Relaxed structures: MgZnO2

The amount of N in MgZnO2 was varied, by putting it in place of one O atom (site 4 of 6) in cells of 36 and 12 atoms. In each cell the atoms and the lattice relaxed.

N substituting for O (site 4 of 6) in MgZnO2 (P3m1), 5.56% N, spin-polarized, relaxed in PBEsol (VASP):
{"group": "P31m", "cell": {"a": 5.651, "c": 15.459}, "sites": [["Mg", "1a", 0, 0, 0.3287], ["Mg", "1a", 0, 0, 0.9988], ["Mg", "2b", "1/3", "2/3", 0.3317], ["Mg", "2b", "1/3", "2/3", 0.9978], ["Mg", "3c", 0, 0.3346, 0.1642], ["N", "1a", 0, 0, 0.4629], ["O", "1a", 0, 0, 0.1272], ["O", "1a", 0, 0, 0.7946], ["O", "2b", "1/3", "2/3", 0.1258], ["O", "2b", "1/3", "2/3", 0.4617], ["O", "2b", "1/3", "2/3", 0.796], ["O", "3c", 0, 0.3327, 0.9626], ["O", "3c", 0, 0.3355, 0.2922], ["O", "3c", 0, 0.3357, 0.6289], ["Zn", "1a", 0, 0, 0.6654], ["Zn", "2b", "1/3", "2/3", 0.6672], ["Zn", "3c", 0, 0.3265, 0.4992], ["Zn", "3c", 0, 0.3323, 0.8343]]}

N substituting for O (site 4 of 6) in MgZnO2 (P3m1), 16.7% N, relaxed in PBEsol (VASP):
12
Lattice="3.2383 0 0 -1.6192 -2.8045 0 0 0 -15.7085" pbc="T T T"
O 0 -1.87 -13.762
Mg 0 0 -13.138
O 0 0 -11.168
Mg 0 -1.87 -10.533
N 0 -1.87 -8.43
Zn 0 0 -7.825
O 0 0 -5.804
Zn 0 -1.87 -5.204
O 0 -1.87 -3.217
Zn 0 0 -2.585
O 0 0 -0.612
Mg 0 -1.87 -0.026
